Relaxed structures: WSSe

The amount of Cr in a sheet of WSSe was varied, by putting it in place of one W atom in cells of 36, 21 and 12 atoms. In each cell the atoms and the in-plane lattice relaxed.

Cr substituting for W in a sheet of WSSe, 8.33% Cr, relaxed in PBEsol (GPAW) (doubtful):
36
Lattice="9.5956 5.54 0 -9.5956 5.54 0 0 0 16.262" pbc="T T F"
S -3.194 1.846 6.504
S -4.8 4.618 6.501
S -1.597 4.613 6.504
S 1.599 4.615 6.501
S 4.795 4.613 6.504
S 7.998 4.618 6.501
S -3.203 7.386 6.504
S 0.002 7.391 6.504
S 3.196 7.391 6.504
S 0.066 1.809 6.562
S 3.133 1.809 6.562
S -7.996 4.693 6.562
W -1.594 0.922 8.04
W -6.398 3.699 8.04
W -3.198 3.693 8.042
W 0.004 3.689 8.04
W 3.194 3.689 8.04
W 6.396 3.693 8.042
W -4.803 6.462 8.04
W -1.599 6.463 8.044
W 1.599 6.464 8.042
W 4.798 6.463 8.044
W 0.001 9.239 8.04
Cr 1.599 0.923 8.06
Se 0.055 1.815 9.708
Se 3.143 1.815 9.708
Se -7.996 4.681 9.708
Se -3.192 1.846 9.755
Se -4.8 4.618 9.753
Se -1.596 4.611 9.755
Se 1.599 4.614 9.753
Se 4.794 4.611 9.755
Se 7.998 4.618 9.753
Se -3.205 7.386 9.755
Se 0.003 7.393 9.755
Se 3.195 7.393 9.755

Cr substituting for W in a sheet of WSSe, 14.3% Cr, relaxed in PBEsol (GPAW) (doubtful):
21
Lattice="6.3838 5.5285 0 -7.9797 2.7643 0 0 0 16.262" pbc="T T F"
S -3.185 1.847 6.497
S -1.596 4.607 6.498
S 1.589 4.611 6.497
S 4.788 4.599 6.497
S 0.064 1.804 6.561
S -4.854 4.571 6.561
S 0.001 7.446 6.561
W -1.592 0.915 8.039
W -3.193 3.687 8.04
W -0.001 3.684 8.04
W 3.185 3.685 8.039
W -1.594 6.45 8.04
W 1.599 6.456 8.039
Cr -6.384 3.686 8.059
Se 0.053 1.81 9.708
Se -4.843 4.577 9.708
Se 0.002 7.434 9.708
Se -3.184 1.846 9.755
Se -1.596 4.607 9.761
Se 1.589 4.612 9.755
Se 4.787 4.598 9.755

Cr substituting for W in a sheet of WSSe, 25% Cr, relaxed in PBEsol (GPAW) (doubtful):
12
Lattice="6.3631 0 0 -3.1815 5.5106 0 0 0 16.262" pbc="T T F"
S 1.591 4.592 6.487
S 0.059 1.803 6.553
S 3.123 1.803 6.553
S -1.591 4.66 6.553
W 4.772 0.916 8.035
W 0.002 3.675 8.035
W 3.179 3.675 8.035
Cr 1.591 0.918 8.062
Se 0.045 1.811 9.715
Se 3.137 1.811 9.715
Se -1.591 4.644 9.715
Se 1.591 4.592 9.754
